Relaxed structures: MnAl

In MnAl, one Mn atom in 16 was replaced by In, Sn or Au. All runs used one cell of 32 atoms, in which the atoms and the lattice relaxed.

MnAl (Pm-3m), spin-polarized, relaxed in HISS:
{"group": "Pm-3m", "cell": {"a": 3.117}, "sites": [["Al", "1b", 0.5, 0.5, 0.5], ["Mn", "1a", 0, 0, 0]]}

In substituting for Mn in MnAl (Pm-3m), 1 in 16, spin-polarized, relaxed in r2SCAN:
{"group": "Fm-3m", "cell": {"a": 12.208}, "sites": [["Al", "32f", 0.1248, 0.1248, 0.3752], ["Al", "32f", 0.1309, 0.1309, 0.1309], ["In", "4a", 0, 0, 0], ["Mn", "4b", 0, 0, 0.5], ["Mn", "8c", 0.25, 0.25, 0.25], ["Mn", "24d", 0, 0.25, 0.25], ["Mn", "24e", 0, 0, 0.2491]]}

In substituting for Mn in MnAl (Pm-3m), 1 in 16, spin-polarized, relaxed in PBEsol:
{"group": "Fm-3m", "cell": {"a": 11.765}, "sites": [["Al", "32f", 0.1273, 0.1273, 0.3727], ["Al", "32f", 0.1334, 0.1334, 0.1334], ["In", "4a", 0, 0, 0], ["Mn", "4b", 0, 0, 0.5], ["Mn", "8c", 0.25, 0.25, 0.25], ["Mn", "24d", 0, 0.25, 0.25], ["Mn", "24e", 0, 0, 0.2506]]}

In substituting for Mn in MnAl (Pm-3m), 1 in 16, spin-polarized, relaxed in HISS:
{"group": "Fm-3m", "cell": {"a": 12.542}, "sites": [["Al", "32f", 0.1265, 0.1265, 0.3735], ["Al", "32f", 0.1303, 0.1303, 0.1303], ["In", "4a", 0, 0, 0], ["Mn", "4b", 0, 0, 0.5], ["Mn", "8c", 0.25, 0.25, 0.25], ["Mn", "24d", 0, 0.25, 0.25], ["Mn", "24e", 0, 0, 0.2479]]}

In substituting for Mn in MnAl (Pm-3m), 1 in 16, spin-polarized, relaxed in HSE06:
{"group": "Fm-3m", "cell": {"a": 12.462}, "sites": [["Al", "32f", 0.1261, 0.1261, 0.3739], ["Al", "32f", 0.1307, 0.1307, 0.1307], ["In", "4a", 0, 0, 0], ["Mn", "4b", 0, 0, 0.5], ["Mn", "8c", 0.25, 0.25, 0.25], ["Mn", "24d", 0, 0.25, 0.25], ["Mn", "24e", 0, 0, 0.2475]]}

Sn substituting for Mn in MnAl (Pm-3m), 1 in 16, spin-polarized, relaxed in r2SCAN:
{"group": "Fm-3m", "cell": {"a": 12.216}, "sites": [["Al", "32f", 0.1248, 0.1248, 0.3752], ["Al", "32f", 0.1316, 0.1316, 0.1316], ["Mn", "4b", 0, 0, 0.5], ["Mn", "8c", 0.25, 0.25, 0.25], ["Mn", "24d", 0, 0.25, 0.25], ["Mn", "24e", 0, 0, 0.2493], ["Sn", "4a", 0, 0, 0]]}

Sn substituting for Mn in MnAl (Pm-3m), 1 in 16, spin-polarized, relaxed in PBEsol:
{"group": "Fm-3m", "cell": {"a": 11.774}, "sites": [["Al", "32f", 0.1273, 0.1273, 0.3727], ["Al", "32f", 0.1341, 0.1341, 0.1341], ["Mn", "4b", 0, 0, 0.5], ["Mn", "8c", 0.25, 0.25, 0.25], ["Mn", "24d", 0, 0.25, 0.25], ["Mn", "24e", 0, 0, 0.2498], ["Sn", "4a", 0, 0, 0]]}

Sn substituting for Mn in MnAl (Pm-3m), 1 in 16, spin-polarized, relaxed in HISS:
{"group": "Fm-3m", "cell": {"a": 12.601}, "sites": [["Al", "32f", 0.1267, 0.1267, 0.3733], ["Al", "32f", 0.1303, 0.1303, 0.1303], ["Mn", "4b", 0, 0, 0.5], ["Mn", "8c", 0.25, 0.25, 0.25], ["Mn", "24d", 0, 0.25, 0.25], ["Mn", "24e", 0, 0, 0.2489], ["Sn", "4a", 0, 0, 0]]}

Sn substituting for Mn in MnAl (Pm-3m), 1 in 16, spin-polarized, relaxed in HSE06:
{"group": "Fm-3m", "cell": {"a": 12.511}, "sites": [["Al", "32f", 0.1264, 0.1264, 0.3736], ["Al", "32f", 0.131, 0.131, 0.131], ["Mn", "4b", 0, 0, 0.5], ["Mn", "8c", 0.25, 0.25, 0.25], ["Mn", "24d", 0, 0.25, 0.25], ["Mn", "24e", 0, 0, 0.2485], ["Sn", "4a", 0, 0, 0]]}

Au substituting for Mn in MnAl (Pm-3m), 1 in 16, spin-polarized, relaxed in r2SCAN:
{"group": "Fm-3m", "cell": {"a": 12.164}, "sites": [["Al", "32f", 0.1252, 0.1252, 0.3748], ["Al", "32f", 0.1268, 0.1268, 0.1268], ["Au", "4a", 0, 0, 0], ["Mn", "4b", 0, 0, 0.5], ["Mn", "8c", 0.25, 0.25, 0.25], ["Mn", "24d", 0, 0.25, 0.25], ["Mn", "24e", 0, 0, 0.2515]]}

Au substituting for Mn in MnAl (Pm-3m), 1 in 16, spin-polarized, relaxed in PBEsol:
{"group": "Fm-3m", "cell": {"a": 11.709}, "sites": [["Al", "32f", 0.1264, 0.1264, 0.3736], ["Al", "32f", 0.1294, 0.1294, 0.1294], ["Au", "4a", 0, 0, 0], ["Mn", "4b", 0, 0, 0.5], ["Mn", "8c", 0.25, 0.25, 0.25], ["Mn", "24d", 0, 0.25, 0.25], ["Mn", "24e", 0, 0, 0.2519]]}

Au substituting for Mn in MnAl (Pm-3m), 1 in 16, spin-polarized, relaxed in HISS:
{"group": "Fm-3m", "cell": {"a": 12.478}, "sites": [["Al", "32f", 0.1258, 0.1258, 0.1258], ["Al", "32f", 0.1262, 0.1262, 0.3738], ["Au", "4a", 0, 0, 0], ["Mn", "4b", 0, 0, 0.5], ["Mn", "8c", 0.25, 0.25, 0.25], ["Mn", "24d", 0, 0.25, 0.25], ["Mn", "24e", 0, 0, 0.2498]]}

Au substituting for Mn in MnAl (Pm-3m), 1 in 16, spin-polarized, relaxed in HSE06:
{"group": "Fm-3m", "cell": {"a": 12.424}, "sites": [["Al", "32f", 0.126, 0.126, 0.126], ["Al", "32f", 0.1261, 0.1261, 0.3739], ["Au", "4a", 0, 0, 0], ["Mn", "4b", 0, 0, 0.5], ["Mn", "8c", 0.25, 0.25, 0.25], ["Mn", "24d", 0, 0.25, 0.25], ["Mn", "24e", 0, 0, 0.2499]]}
